Relaxed structures: WMoSe4

In WMoSe4, one W atom in 6 was replaced by V, Cr or Nb. All runs used one cell of 36 atoms, in which the atoms and the lattice relaxed.

Nb substituting for W in WMoSe4 (P-3m1), 1 in 6, relaxed in rev-vdW-DF2 (VASP):
{"group": "P31m", "cell": {"a": 5.749, "c": 25.957}, "sites": [["Mo", "1a", 0, 0, 0.3751], ["Mo", "2b", "1/3", "2/3", 0.3751], ["Mo", "3c", 0, 0.3332, 0.6255], ["Nb", "1a", 0, 0, 0.8747], ["Se", "1a", 0, 0, 0.0599], ["Se", "1a", 0, 0, 0.1895], ["Se", "1a", 0, 0, 0.5611], ["Se", "1a", 0, 0, 0.6899], ["Se", "2b", "1/3", "2/3", 0.06], ["Se", "2b", "1/3", "2/3", 0.1894], ["Se", "2b", "1/3", "2/3", 0.5611], ["Se", "2b", "1/3", "2/3", 0.6898], ["Se", "3c", 0, 0.3333, 0.3107], ["Se", "3c", 0, 0.3334, 0.4395], ["Se", "3c", 0, 0.3391, 0.8096], ["Se", "3c", 0, 0.3392, 0.9397], ["W", "2b", "1/3", "2/3", 0.8747], ["W", "3c", 0, 0.3332, 0.1247]]}
